Relaxed structures: Ge3SiC2

In Ge3SiC2, a fraction x of the Ge atoms was replaced by Sn. Every composition used one cell of 12 atoms with 6 of these sites, and the atoms and the lattice relaxed.

Ge3SiC2 (P1), relaxed in r2SCAN (VASP):
12
Lattice="-3.6087 -1.7193 -4.4271 -5.7585 1.7196 0.0718 2.1496 3.4387 -4.499" pbc="T T T"
Ge -1.541 1.719 -8.644
Ge -4.853 1.72 -6.269
C -6.882 1.72 -6.131
Ge -1.416 1.72 -5.079
Ge -7.174 0.001 -5.007
Ge -3.691 1.719 -4.145
Si -5.973 0 -2.963
C -4.059 0 -3.028
Si -0.215 1.72 -3.035
C -4.059 3.439 -3.028
Ge -1.244 0 -1.842
C -3.273 0 -1.704

Ge3SiC2 (P1), relaxed in PBEsol (VASP):
12
Lattice="-3.6026 -1.7083 -4.4211 -5.7539 1.7069 0.0765 2.152 3.4148 -4.497" pbc="T T T"
Ge -1.534 1.707 -8.628
Ge -4.854 1.707 -6.252
C -6.875 1.706 -6.124
Ge -1.412 1.707 -5.082
Ge -7.167 -0.001 -5.006
Ge -3.685 1.707 -4.13
Si -5.958 -0.001 -2.966
C -4.045 -0.001 -3.018
Si -0.204 1.707 -3.042
C -4.044 3.414 -3.017
Ge -1.252 0 -1.832
C -3.273 -0.001 -1.704

SnGe2SiC2 (P1), relaxed in PBEsol (VASP):
12
Lattice="-3.6799 -1.74 -4.5459 -5.9477 1.7348 0.1371 2.2728 3.4814 -4.6856" pbc="T T T"
Ge -1.404 1.756 -8.807
Ge -5.029 1.734 -6.547
C -7.047 1.752 -6.281
Ge -1.337 1.731 -5.263
Ge -7.376 0.003 -5.139
Sn -3.78 1.721 -4.268
Si -0.107 1.831 -3.218
Si -6.109 -0.092 -3.107
C -4.206 -0.104 -3.012
C -4.15 3.575 -3.03
Sn -1.246 0.008 -1.859
C -3.476 -0.016 -1.692

Sn3Ge3Si2C4 (P1), relaxed in PBEsol (VASP):
12
Lattice="-3.7096 -1.7787 -4.6158 -5.9923 1.793 0.1285 2.2773 3.5825 -4.7552" pbc="T T T"
Sn -1.556 1.773 -9.086
Sn -4.946 1.822 -6.528
C -7.157 1.7 -6.377
Sn -1.429 1.813 -5.311
Ge -7.35 0.003 -5.247
Ge -3.823 1.818 -4.191
Si -6.143 0.099 -3.148
C -4.218 0.131 -3.103
Si -0.108 1.708 -3.145
C -4.211 3.453 -3.053
Ge -1.352 -0.002 -2.047
C -3.391 0.106 -1.833

Sn5GeSi2C4 (P1), relaxed in PBEsol (VASP):
12
Lattice="-3.7978 -1.8101 -4.7433 -6.2197 1.8233 0.2006 2.412 3.6259 -4.9432" pbc="T T T"
Sn -1.562 1.816 -9.308
Sn -5.066 1.821 -6.682
C -7.344 1.794 -6.594
Sn -1.482 1.817 -5.525
Sn -7.607 -0.005 -5.296
Ge -3.923 1.817 -4.261
Si -0.006 1.836 -3.372
Si -6.237 0.008 -3.135
C -4.348 0.104 -3.148
C -4.319 3.526 -3.132
Sn -1.366 0.018 -2.119
C -3.573 0.025 -1.872

Sn3SiC2 (P1), relaxed in r2SCAN (VASP):
12
Lattice="-3.8255 -1.8818 -4.8275 -6.2466 1.8829 0.1929 2.4203 3.764 -5.0202" pbc="T T T"
Sn -1.558 1.881 -9.436
Sn -5.145 1.885 -6.961
C -7.396 1.883 -6.717
Sn -1.376 1.881 -5.605
Sn -7.622 0 -5.412
Sn -3.978 1.881 -4.416
Si -0.056 1.885 -3.37
Si -6.302 0.004 -3.177
C -4.398 -0.002 -3.151
C -4.398 3.762 -3.151
Sn -1.32 0.002 -2.134
C -3.57 0 -1.89

Sn3SiC2 (P1), relaxed in PBEsol (VASP):
12
Lattice="-3.8047 -1.8578 -4.8114 -6.2381 1.8579 0.2128 2.4334 3.7157 -5.0241" pbc="T T T"
Sn -1.522 1.857 -9.418
Sn -5.131 1.86 -6.933
C -7.367 1.857 -6.686
Sn -1.36 1.857 -5.603
Sn -7.598 -0.001 -5.39
Sn -3.956 1.857 -4.393
Si -0.033 1.861 -3.381
Si -6.271 0.003 -3.169
C -4.374 -0.002 -3.127
C -4.374 3.714 -3.127
Sn -1.326 0.002 -2.122
C -3.562 -0.001 -1.875
